Relaxed structures: ZnSnO3

One point defect at a time was put into ZnSnO3: O vacancy (site 2 of 4); O vacancy (site 4 of 4); Sn-on-Zn antisite. The perfect cell has 40 atoms. Its lattice was held, and the atoms relaxed.

ZnSnO3 (Pnc2), relaxed in r2SCAN:
{"group": "Pnc2", "cell": {"a": 5.402, "b": 7.778, "c": 5.247}, "sites": [["O", "2a", 0, 0, 0.049], ["O", "2b", 0.5, 0, 0.9562], ["O", "4c", 0.149, 0.1612, 0.6042], ["O", "4c", 0.3566, 0.646, 0.8899], ["Sn", "4c", 0.2803, 0.1103, 0.2476], ["Zn", "4c", 0.2227, 0.6221, 0.2557]]}

A neutral O vacancy (site 2 of 4) in ZnSnO3 (Pnc2), 40-atom cell, relaxed in r2SCAN:
39
Lattice="-5.4024 0 -5.2473 5.4024 0 -5.2473 0 -7.7778 0" pbc="T T T"
O -0.013 -0.001 -10.267
Zn -1.188 -4.813 -9.125
Zn 1.15 -2.934 -9.138
O -1.941 -6.617 -8.456
O 1.887 -1.138 -8.472
O -0.006 -3.842 -7.569
O 0.805 -6.504 -7.339
O -0.789 -1.199 -7.337
Sn -3.885 -4.727 -6.558
Sn 1.516 -4.736 -6.585
Sn 3.903 -3.033 -6.596
Zn 1.21 -0.929 -6.555
Zn -1.207 -6.814 -6.54
Sn -1.478 -2.953 -6.388
O 3.493 -5.01 -5.853
O -3.592 -2.764 -5.817
O 1.895 -2.754 -5.798
O -1.908 -4.993 -5.738
O -2.739 -7.733 -5.523
O 2.696 -0.002 -5.478
O 0.003 -0.018 -5.005
O -4.614 -5.144 -4.692
O 0.831 -5.133 -4.701
O 4.547 -2.641 -4.703
Sn -1.541 -0.995 -4.07
Sn -3.887 -6.932 -3.963
Sn 1.504 -6.929 -3.949
Zn 1.409 -2.994 -3.856
Sn 3.894 -0.843 -3.946
Zn -1.181 -4.984 -3.838
O -1.929 -6.719 -3.218
O 1.928 -1.133 -3.197
O -2.681 -3.87 -2.875
O 2.781 -3.871 -2.748
O 0.017 -3.858 -2.48
O 0.784 -6.484 -2.093
O -0.828 -1.27 -2.133
Zn -1.222 -6.866 -1.311
Zn 1.174 -0.95 -1.293

A neutral O vacancy (site 2 of 4) in ZnSnO3 (Pnc2), 40-atom cell, relaxed in PBEsol:
39
Lattice="-5.4024 0 -5.2551 5.4024 0 -5.2551 0 -7.7753 0" pbc="T T T"
O -0.014 -0.001 -10.296
Zn 1.155 -2.933 -9.154
Zn -1.189 -4.813 -9.144
O -1.936 -6.61 -8.467
O 1.88 -1.142 -8.479
O -0.004 -3.84 -7.599
O 0.799 -6.513 -7.34
O -0.787 -1.186 -7.335
Zn -1.209 -6.813 -6.551
Sn -3.888 -4.73 -6.568
Sn 1.515 -4.738 -6.595
Sn 3.906 -3.027 -6.604
Zn 1.211 -0.931 -6.562
Sn -1.475 -2.954 -6.403
O 3.499 -5.013 -5.86
O -3.591 -2.76 -5.822
O 1.888 -2.75 -5.804
O -1.901 -4.997 -5.746
O -2.739 -7.733 -5.534
O 2.695 -0.002 -5.491
O 0.003 -0.02 -5.027
O -4.618 -5.13 -4.69
O 0.823 -5.116 -4.7
O 4.554 -2.654 -4.7
Sn -1.539 -0.996 -4.069
Sn -3.891 -6.928 -3.967
Sn 1.502 -6.922 -3.956
Sn 3.896 -0.846 -3.95
Zn 1.407 -2.996 -3.865
Zn -1.184 -4.981 -3.845
O -1.922 -6.718 -3.221
O 1.92 -1.137 -3.2
O -2.677 -3.867 -2.886
O 2.782 -3.871 -2.757
O 0.017 -3.854 -2.501
O 0.777 -6.494 -2.088
O -0.818 -1.255 -2.123
Zn -1.224 -6.863 -1.312
Zn 1.178 -0.949 -1.297

A neutral O vacancy (site 4 of 4) in ZnSnO3 (Pnc2), 40-atom cell, relaxed in r2SCAN:
{"group": "C2", "cell": {"a": 10.805, "b": 10.495, "c": 7.778, "beta": 90.0}, "sites": [["O", "2a", 0, 0.4759, 0], ["O", "2a", 0, 0.9748, 0], ["O", "2b", 0, 0.2223, 0.5], ["O", "4c", 0.0673, 0.9452, 0.3442], ["O", "4c", 0.069, 0.6997, 0.1707], ["O", "4c", 0.0751, 0.1959, 0.1612], ["O", "4c", 0.0751, 0.4408, 0.3413], ["O", "4c", 0.1779, 0.8044, 0.8584], ["O", "4c", 0.1789, 0.305, 0.8529], ["O", "4c", 0.1824, 0.549, 0.6569], ["O", "4c", 0.1891, 0.063, 0.6432], ["O", "4c", 0.2392, 0.7727, 0.5086], ["O", "4c", 0.2494, 0.0207, 0.9983], ["Sn", "4c", 0.1198, 0.6267, 0.4099], ["Sn", "4c", 0.1392, 0.8754, 0.1142], ["Sn", "4c", 0.1399, 0.3758, 0.1104], ["Sn", "4c", 0.1424, 0.1255, 0.3903], ["Zn", "4c", 0.1121, 0.3675, 0.6212], ["Zn", "4c", 0.1124, 0.6215, 0.8819], ["Zn", "4c", 0.1146, 0.1232, 0.8777], ["Zn", "4c", 0.1206, 0.8881, 0.6344]]}

A neutral O vacancy (site 4 of 4) in ZnSnO3 (Pnc2), 40-atom cell, relaxed in PBEsol:
{"group": "C2", "cell": {"a": 10.805, "b": 10.51, "c": 7.775, "beta": 90.0}, "sites": [["O", "2a", 0, 0.4775, 0], ["O", "2a", 0, 0.9763, 0], ["O", "2b", 0, 0.2236, 0.5], ["O", "4c", 0.0667, 0.9439, 0.3461], ["O", "4c", 0.0684, 0.699, 0.1693], ["O", "4c", 0.0742, 0.195, 0.1596], ["O", "4c", 0.0743, 0.44, 0.3429], ["O", "4c", 0.1774, 0.8043, 0.8578], ["O", "4c", 0.1783, 0.3049, 0.8524], ["O", "4c", 0.1818, 0.5489, 0.6573], ["O", "4c", 0.1889, 0.0631, 0.6438], ["O", "4c", 0.2393, 0.7733, 0.5086], ["O", "4c", 0.2494, 0.0212, 0.9983], ["Sn", "4c", 0.1201, 0.6268, 0.4093], ["Sn", "4c", 0.1391, 0.8753, 0.1145], ["Sn", "4c", 0.1396, 0.3757, 0.1109], ["Sn", "4c", 0.1421, 0.1254, 0.3896], ["Zn", "4c", 0.1123, 0.3676, 0.6209], ["Zn", "4c", 0.1126, 0.6218, 0.8819], ["Zn", "4c", 0.1147, 0.1233, 0.8779], ["Zn", "4c", 0.1207, 0.8884, 0.6341]]}

A neutral Sn-on-Zn antisite in ZnSnO3 (Pnc2), 40-atom cell, relaxed in r2SCAN:
40
Lattice="-5.4024 0 -5.2473 5.4024 0 -5.2473 0 -7.7778 0" pbc="T T T"
O -0.001 -0.004 -10.273
Zn -1.191 -4.863 -9.161
Zn 1.151 -2.913 -9.164
O -1.918 -6.64 -8.452
O 1.913 -1.132 -8.45
O 0.001 -3.887 -7.634
O 0.788 -6.555 -7.308
O -0.772 -1.201 -7.311
Sn -1.528 -2.982 -6.655
Zn -1.197 -6.905 -6.555
Sn -3.904 -4.76 -6.568
Sn 1.502 -4.765 -6.583
Sn 3.873 -2.97 -6.499
Zn 1.21 -0.925 -6.537
O -1.907 -5.048 -5.843
O 3.478 -5.003 -5.846
O -3.477 -2.769 -5.832
O 1.904 -2.751 -5.837
O -2.702 0 -5.471
O 2.705 -0.014 -5.473
O -0.002 -0.038 -4.965
O 0.795 -5.157 -4.678
O -4.596 -5.131 -4.682
O -0.801 -2.748 -4.711
O 4.597 -2.633 -4.64
Sn -3.922 -6.935 -3.951
Sn -1.526 -0.916 -3.955
Sn 1.521 -6.96 -3.929
Sn -1.165 -4.786 -3.919
Zn 1.307 -2.875 -3.919
Sn 3.915 -0.831 -3.942
O -1.933 -6.597 -3.197
O 1.961 -1.139 -3.164
O 2.687 -3.916 -2.868
O -2.695 -3.843 -2.878
O -0.028 -3.858 -2.366
O 0.761 -6.517 -2.086
O -0.802 -1.228 -2.067
Zn -1.2 -6.849 -1.256
Zn 1.197 -0.956 -1.267

A neutral Sn-on-Zn antisite in ZnSnO3 (Pnc2), 40-atom cell, relaxed in PBEsol:
40
Lattice="-5.4024 0 -5.2551 5.4024 0 -5.2551 0 -7.7753 0" pbc="T T T"
O -0.001 -0.007 -10.304
Zn -1.194 -4.862 -9.179
Zn 1.154 -2.912 -9.18
O -1.913 -6.634 -8.462
O 1.908 -1.136 -8.461
O 0.002 -3.889 -7.662
O 0.785 -6.566 -7.309
O -0.765 -1.19 -7.313
Sn -1.525 -2.978 -6.666
Zn -1.2 -6.903 -6.565
Sn -3.907 -4.762 -6.578
Sn 1.5 -4.767 -6.592
Sn 3.874 -2.962 -6.508
Zn 1.212 -0.924 -6.548
O -1.899 -5.052 -5.854
O 3.482 -5.005 -5.856
O -3.481 -2.766 -5.838
O 1.896 -2.747 -5.845
O -2.703 -0.001 -5.482
O 2.703 -0.015 -5.484
O -0.005 -0.034 -4.986
O -4.602 -5.117 -4.682
O 0.796 -5.143 -4.673
O -0.789 -2.753 -4.715
O 4.602 -2.648 -4.638
Sn -3.926 -6.93 -3.957
Sn -1.525 -0.92 -3.961
Sn 1.519 -6.957 -3.932
Sn -1.167 -4.786 -3.924
Zn 1.308 -2.877 -3.927
Sn 3.917 -0.836 -3.946
O -1.929 -6.594 -3.197
O 1.955 -1.145 -3.165
O 2.688 -3.918 -2.875
O -2.698 -3.836 -2.886
O -0.025 -3.847 -2.382
O 0.751 -6.523 -2.082
O -0.797 -1.211 -2.062
Zn -1.204 -6.847 -1.257
Zn 1.2 -0.959 -1.269
